Monoclinic Ag2Au2AsP3O8 from first principles

Ag2Au2AsP3O8 was built from AuPS2 (Pm) by replacing S by O, then making a 2 + 2 superlattice of Au and Ag (100) planes (on the ordered crystal's own axes), then replacing 25% of the P by As in an ordered pattern.

Method
Structure relaxed by r2SCAN+D3(BJ) in the program VASP. Also run on that structure: the hybrid HSE06+D3(BJ) (VASP). Relaxed separately: rev-vdW-DF2 (VASP).

Computing times, on virtual CPUs of a shared Intel Xeon server
Method | k-points | One run
r2SCAN+D3(BJ) (VASP) | 9×5×2 | not given
r2SCAN+D3(BJ) (GPAW) | 9×5×2 | 10 min on 8 CPUs
rev-vdW-DF2 (VASP) | 9×5×2 | not given
OFR2 (VASP) | 9×5×2 | not given
HSE06+D3(BJ) (VASP) | 6×3×1 | not given
One run is the wall time to compute the 16-atom cell from scratch, at fixed geometry with those k-points, plus any analysis of its bands, orbitals and charges, which differs between methods. Semilocal runs correct the energies, forces and stresses of HSE06+D3(BJ) (VASP) for a coarse k-mesh, and a single run's time leaves them out.

The formation energy's elemental references include orthorhombic P. The HSE06+D3(BJ) k-mesh is coarse, which can put its gap about 0.1 eV off.

Structure
Monoclinic, Pm (No. 6), with a = 5.334 Å, b = 2.772 Å, c = 16.487 Å, β = 97.3°
As 1a (0.779, 0, 0.0327)
P 1a (0.866, 0, 0.7805), 1a (0.950, 0, 0.5317), 1a (0.333, 0, 0.2835)
O 1a (0.112, 0, 0.2168), 1a (0.534, 0, 0.9569), 1a (0.634, 0, 0.7186), 1a (0.731, 0, 0.4644), 1b (0.711, 1/2, 0.0962), 1b (0.841, 1/2, 0.8367), 1b (0.906, 1/2, 0.5869), 1b (0.286, 1/2, 0.3397)
Ag 1a (0.740, 0, 0.2503), 1a (0.360, 0, 0.4988)
Au 1a (0.182, 0, 0.9943), 1a (0.257, 0, 0.7463)

Properties
Property | r2SCAN+D3(BJ) | HSE06+D3(BJ) | rev-vdW-DF2
Band gap (eV) | 0.00 | 0.38 | 0.00
Formation energy (eV/atom) | −1.086 | n/a | −1.037
Volume per atom (Å³) | 15.11 | n/a | 15.57

It has no band gap in r2SCAN+D3(BJ). The machine-learned potential MACE-MPA-0+D3(BJ) has no result, as it relaxes the crystal to another structure.

Stability
Its r2SCAN+D3(BJ) energy of mixing from AgAuP2O4 and AgAuAs2O4 in the Pm structure is +16 meV/atom.